VIr2NbO8 (Pm)

VIr2NbO8 was derived from VTa2NbO8 (Pm; itself made from NbO2 by substitution) by replacing Ta by Ir.

Structure relaxed by PBEsol in the program Quantum ESPRESSO. Also run on that structure: PBE+U (GPAW; U = 3.25 eV on V 3d). Relaxed separately: the machine-learned potential PET-OMat-S.

Computing times, on virtual CPUs of a shared server
Method | k-points | One run
PBEsol (Quantum ESPRESSO) | 7×11×3 | 2.8 min on 16 CPUs
PBE+U (GPAW) | 7×11×3 | not given
r2SCAN (VASP) | 7×11×3 | not given
PET-OMat-S | n/a | under 1 s on 1 CPU
One run is the wall time to compute the 12-atom cell from scratch, at fixed geometry with those k-points, plus any analysis of its bands, orbitals and charges, which differs between methods.

The density of states is a broadened average over interpolated bands, and can be 20% or more from the value at the Fermi level itself. PBEsol often misses the gap of magnetic compounds like this one. The spins were started parallel, and another order may lie lower. A review of the runs doubts the density of states, as the average over energy may be far from the value at the Fermi level itself, and can even change the other way.

The crystal is monoclinic, Pm (No. 6), with a = 4.553 Å, b = 3.086 Å, c = 9.127 Å, β = 90.3°. Its sites are O 1a (0.699, 0, 0.651), 1b (0.802, 1/2, 0.905), 1a (0.302, 0, 0.848), 1b (0.193, 1/2, 0.594), 1a (0.688, 0, 0.154), 1b (0.814, 1/2, 0.403), 1a (0.305, 0, 0.351), 1b (0.189, 1/2, 0.104); V 1a (0.009, 0, 0.485); Nb 1b (0.500, 1/2, 0.745); Ir 1a (0.997, 0, 0.008), 1b (0.501, 1/2, 0.252).

At 0 K, PET-OMat-S finds it unstable, with imaginary vibration at the zone centre (down to 84i cm⁻¹).

Property | PBEsol | PBE+U | PET-OMat-S
Formation energy (eV/atom) | −1.720 | n/a | n/a
Spin moment per atom (μB) | 0.10 | 0.13 | n/a
Volume per atom (Å³) | 10.68 | n/a | 11.29
Density of states within 0.4 eV of E_F (states/eV per atom) | 0.46 | 0.33 | n/a

It has no band gap in PBEsol, and the states at the Fermi level are mainly V d, Ir d and O p.